Relaxed structures: NbTi5Si6

One point defect at a time was put into NbTi5Si6: Ti vacancy (site 2 of 3); C interstitial. The perfect cell has 24 atoms. Its lattice was held, and the atoms relaxed.

A neutral Ti vacancy (site 2 of 3) in NbTi5Si6 (Immm), 24-atom cell, relaxed in r2SCAN:
23
Lattice="3.5926 0 -4.2801 3.5926 0 4.2801 -1.7963 -11.4141 -2.1401" pbc="T T T"
Si 1.818 -9.488 -4.329
Si 3.623 -1.961 -2.542
Si 3.48 -9.463 -2.376
Ti 1.796 -7.446 -2.357
Ti 1.796 -3.899 -2.357
Si 0.112 -9.463 -2.339
Si 3.709 -5.658 -2.263
Si 1.775 -9.488 -0.386
Si 5.334 -5.696 -0.339
Si 1.686 -1.947 -0.283
Ti 3.593 -11.398 -0.217
Ti 3.593 -7.635 -0.217
Ti 0 -7.513 -0.217
Ti 0 -3.936 -0.217
Ti 3.593 -3.717 -0.217
Si 5.499 -1.947 -0.152
Nb 3.593 -0.188 -0.217
Si 1.851 -5.696 -0.096
Si 3.476 -5.658 1.829
Nb 1.796 -11.252 1.923
Ti 1.796 -7.727 1.923
Ti 1.796 -0.007 1.923
Si 3.562 -1.961 2.107

A neutral Ti vacancy (site 2 of 3) in NbTi5Si6 (Immm), 24-atom cell, relaxed in PBEsol:
23
Lattice="3.5672 0 -4.2463 3.5672 0 4.2463 -1.7836 -11.3775 -2.1232" pbc="T T T"
Si 1.799 -9.455 -4.349
Si 3.615 -1.969 -2.456
Si 0.09 -9.432 -2.33
Si 3.478 -9.432 -2.347
Ti 1.784 -7.444 -2.339
Si 3.684 -5.636 -2.279
Ti 1.784 -3.875 -2.339
Si 1.768 -9.455 -0.328
Si 5.309 -5.676 -0.296
Si 1.701 -1.946 -0.283
Ti 3.567 -11.374 -0.216
Ti 3.567 -7.588 -0.216
Ti 0 -7.501 -0.216
Ti 0 -3.896 -0.215
Ti 3.567 -3.733 -0.216
Nb 3.567 -0.147 -0.216
Si 1.826 -5.676 -0.135
Si 5.434 -1.946 -0.148
Si 3.451 -5.636 1.848
Nb 1.784 -11.259 1.908
Ti 1.784 -7.674 1.908
Ti 1.784 -0.001 1.908
Si 3.52 -1.969 2.025

A neutral C interstitial in NbTi5Si6 (Immm), 24-atom cell, relaxed in r2SCAN:
25
Lattice="3.5926 0 -4.2801 3.5926 0 4.2801 -1.7963 -11.4141 -2.1401" pbc="T T T"
Si 1.892 -9.4 -4.379
Ti 1.817 -3.761 -2.595
Si 3.562 -9.395 -2.369
Si 3.628 -5.659 -2.377
Ti 1.787 -7.498 -2.328
Nb 1.831 -11.384 -2.211
Si 0.027 -9.437 -2.078
Si 3.486 -1.784 -2.109
Si 5.405 -1.992 -0.565
Ti 0.122 -3.909 -0.431
Ti 3.461 -3.779 -0.401
Si 5.335 -5.648 -0.318
Si 1.704 -9.393 -0.173
Ti 3.589 -7.615 -0.197
Ti 0.005 -7.44 -0.182
Si 1.846 -5.706 -0.114
Ti 3.583 -11.083 0.01
Si 1.744 -1.868 -0.007
C 5.383 -1.553 1.245
Si 3.58 -5.645 1.74
Ti 1.786 -3.704 1.852
Ti 1.815 -7.6 1.965
Ti 1.807 -0.025 2.031
Nb 1.759 -11.303 2.07
Si 3.713 -1.804 2.211

A neutral C interstitial in NbTi5Si6 (Immm), 24-atom cell, relaxed in PBEsol:
25
Lattice="3.5672 0 -4.2463 3.5672 0 4.2463 -1.7836 -11.3775 -2.1232" pbc="T T T"
Si 1.855 -9.369 -4.376
Ti 1.799 -3.708 -2.603
Si 3.564 -5.641 -2.409
Si 3.559 -9.352 -2.332
Ti 1.77 -7.513 -2.349
Nb 1.888 -11.356 -2.119
Nb 5.236 -11.329 -2.109
Si 3.474 -1.773 -2.076
Si 0.002 -9.434 -2.042
Si 5.368 -2.032 -0.555
Ti 0.125 -3.872 -0.442
Ti 3.44 -3.79 -0.417
Si 5.315 -5.634 -0.278
Ti 3.559 -7.568 -0.228
Ti 0.007 -7.438 -0.216
Si 1.821 -5.688 -0.211
Si 1.708 -9.362 -0.148
Si 1.755 -1.853 0.001
Ti 3.553 -11.044 0.114
C 5.359 -1.473 1.226
Si 3.578 -5.63 1.734
Ti 1.774 -3.741 1.81
Ti 1.798 -7.521 1.916
Ti 1.796 0 2.056
Si 3.673 -1.788 2.173
